Crystal record: Hf2TaW6 (C2/m)

Hf2TaW6 was built from Ti2TaW6 (C2/m) by replacing Ti by Hf.

Our DFT code relaxed the cell in r2SCAN, with our DFT code's soft PAW datasets, plane waves to 500 eV, Gaussian smearing of 0.1 eV. A copy was also relaxed with the hybrid HSE06 (our DFT code), PBEsol (our DFT code) and the machine-learned potential PET-OMat-S.

Computing times, on virtual CPUs of a shared AMD EPYC server
Method | k-points | One run
r2SCAN (our DFT code) | 8×8×7 | 2.3 min on 1 CPU
r2SCAN (VASP) | 8×8×7 | not given
PBEsol (our DFT code) | 8×8×7 | 1.9 min on 1 CPU
MS2 (VASP) | 8×8×7 | not given
r2SCAN-L (VASP) | 8×8×7 | not given
HSE06 (our DFT code) | 8×8×7 | 83 s on 12 CPUs
HSE12 (our DFT code) | 8×8×7 | 89 s on 12 CPUs
PET-OMat-S | n/a | under 1 s on 1 CPU
One run is the wall time to compute the 9-atom cell from scratch, at fixed geometry with those k-points, plus any analysis of its bands, orbitals and charges, which differs between methods.

HSE06 tends to make a metal's bands too wide and its moments too large, so a GGA is often nearer to measurement. The density of states is a broadened average over interpolated bands, and can be 20% or more from the value at the Fermi level itself.

The crystal is monoclinic (C2/m). Its primitive cell in POSCAR format:
Hf2TaW6
1.0
6.6679 -2.2763 0.0119
6.6679 2.2763 0.0119
-1.9092 0 5.045
Hf Ta W
2 1 6
Direct
0.1156 0.1156 0.568
0.8844 0.8844 0.432
0 0 0
0.2259 0.2259 0.128
0.7741 0.7741 0.872
0.3359 0.3359 0.6781
0.6641 0.6641 0.3219
0.4472 0.4472 0.2212
0.5528 0.5528 0.7788

Property | r2SCAN | HSE06 | PBEsol | PET-OMat-S
Formation energy (eV/atom) | 0.045 | 0.089 | 0.022 | 0.029
Volume per atom (Å³) | 17.03 | 17.02 | 16.71 | 17.30
Bulk modulus (GPa) | n/a | n/a | 244 | 219
Density of states at E_F (states/eV per atom) | 0.73 | 0.63 | 0.74 | n/a
Shear modulus (GPa) | n/a | n/a | 86 | 73
Debye temperature from elasticity (K) | n/a | n/a | 286 | 264
Highest phonon at Γ (cm⁻¹) | n/a | n/a | 194 | 183

It has no band gap in r2SCAN, and the states at the Fermi level are mainly W d and Hf d. It has none in HSE06 or HSE12 either.

At 0 K, PBEsol finds no imaginary vibration at the zone centre. In r2SCAN it is unstable against its elements.